Relaxed structures: CaMnN2

In CaMnN2, the spins of the Mn atoms were started parallel, alternating in sign from one plane of Mn to the next, or absent. Indices refer to the conventional cell of the ordered crystal (P63/mmc). The atoms, the lattice and the sizes of the moments relaxed in each state.

CaMnN2 (P63/mmc), spins ferromagnetic, relaxed in PBE (VASP):
{"group": "P6_3/mmc", "cell": {"a": 3.082, "c": 10.623}, "sites": [["Ca", "2d", "1/3", "2/3", 0.75], ["Mn", "2a", 0, 0, 0], ["N", "4f", "1/3", "2/3", 0.0979]]}

CaMnN2 (P63/mmc), spins alternating (0001) planes, relaxed in PBE (VASP):
{"group": "P6_3/mmc", "cell": {"a": 3.082, "c": 10.616}, "sites": [["Ca", "2d", "1/3", "2/3", 0.75], ["Mn", "2a", 0, 0, 0], ["N", "4f", "1/3", "2/3", 0.0978]]}

CaMnN2 (started in P63/mmc), spins alternating (10-10) planes, relaxed in PBE (VASP):
{"group": "Cmcm", "cell": {"a": 3.074, "b": 5.305, "c": 10.648}, "sites": [["Ca", "4c", 0, 0.3332, 0.75], ["Mn", "4a", 0, 0, 0], ["N", "8f", 0, 0.3329, 0.0982]]}

CaMnN2 (P63/mmc), no spin, relaxed in PBE (VASP):
{"group": "P6_3/mmc", "cell": {"a": 3.023, "c": 10.512}, "sites": [["Ca", "2d", "1/3", "2/3", 0.75], ["Mn", "2a", 0, 0, 0], ["N", "4f", "1/3", "2/3", 0.0966]]}
